Relaxed structures: Mo4S3Se2Te3

In Mo4S3Se2Te3, one Te atom in 6 (site 3 of 3) was replaced by Sb, I or Bi. All runs used one cell of 24 atoms, in which the atoms and the lattice relaxed.

Sb substituting for Te (site 3 of 3) in Mo4S3Se2Te3 (Cm), 1 in 6, relaxed in PBE+D3(BJ):
24
Lattice="-1.3435 -3.2736 5.5325 1.3437 -3.2735 -5.5325 12.2477 1.6365 4.9437" pbc="T T T"
Mo 4.067 -3.273 -3.046
S 2.196 -3.274 -1.534
Te 5.537 -3.273 -0.737
Mo 3.407 -4.91 -0.253
Mo 3.406 -1.637 -0.253
S 8.485 -1.639 0.229
Te 11.804 -1.633 1.064
Se 1.296 -4.91 1.165
Se 1.295 -1.638 1.165
S 4.385 -4.912 1.926
S 4.385 -1.635 1.926
Mo 9.46 -1.627 2.41
Mo 2.724 -3.274 2.489
Te 7.318 -3.274 2.9
Sb 7.251 0 2.905
Se 10.824 -3.274 3.735
Se 10.831 0 3.73
S 0.853 -3.273 3.999
Te 4.189 -3.274 4.807
Mo 8.764 -3.274 5.201
Mo 8.778 0 5.195
S 7.142 -1.636 5.762
Te 10.46 -1.641 6.597
Mo 8.117 -1.647 7.942

I substituting for Te (site 3 of 3) in Mo4S3Se2Te3 (Cm), 1 in 6, relaxed in PBE+D3(BJ):
24
Lattice="-1.3095 -3.3027 5.5112 1.3096 -3.3034 -5.5116 12.2897 1.6516 5.0116" pbc="T T T"
Mo 4.028 -3.303 -3.03
S 2.158 -3.302 -1.519
Te 5.49 -3.302 -0.724
Mo 3.372 -4.957 -0.255
Mo 3.373 -1.649 -0.254
S 8.515 -1.654 0.326
Te 11.834 -1.662 1.126
Se 1.28 -4.955 1.179
Se 1.281 -1.651 1.178
S 4.38 -4.956 1.916
S 4.38 -1.649 1.917
Mo 2.721 -3.303 2.479
Mo 9.504 -1.657 2.495
Te 7.386 -3.304 2.972
I 7.329 0.001 2.951
Se 10.902 -3.303 3.795
Se 10.898 0 3.802
S 0.847 -3.302 3.989
Te 4.185 -3.301 4.781
Mo 8.845 -3.305 5.262
Mo 8.843 0 5.266
S 7.207 -1.651 5.838
Te 10.525 -1.643 6.638
Mo 8.194 -1.644 8.007

Bi substituting for Te (site 3 of 3) in Mo4S3Se2Te3 (Cm), 1 in 6, relaxed in PBE+D3(BJ):
24
Lattice="-1.3452 -3.2749 5.521 1.3452 -3.2747 -5.5208 12.3756 1.637 4.962" pbc="T T T"
Mo 4.077 -3.275 -3.028
S 2.201 -3.275 -1.524
Te 5.542 -3.275 -0.713
Mo 3.412 -4.913 -0.245
Mo 3.411 -1.636 -0.245
S 8.613 -1.639 0.249
Te 11.935 -1.636 1.086
Se 1.301 -4.913 1.171
Se 1.301 -1.636 1.171
S 4.393 -4.909 1.933
S 4.393 -1.64 1.933
Mo 9.601 -1.629 2.431
Mo 2.726 -3.275 2.493
Te 7.441 -3.275 2.918
Bi 7.253 0 2.873
Se 10.969 0 3.746
Se 10.964 -3.275 3.751
S 0.853 -3.275 3.998
Te 4.198 -3.275 4.804
Mo 8.896 -3.275 5.212
Mo 8.917 0 5.203
S 7.268 -1.637 5.769
Te 10.59 -1.639 6.607
Mo 8.256 -1.647 7.952
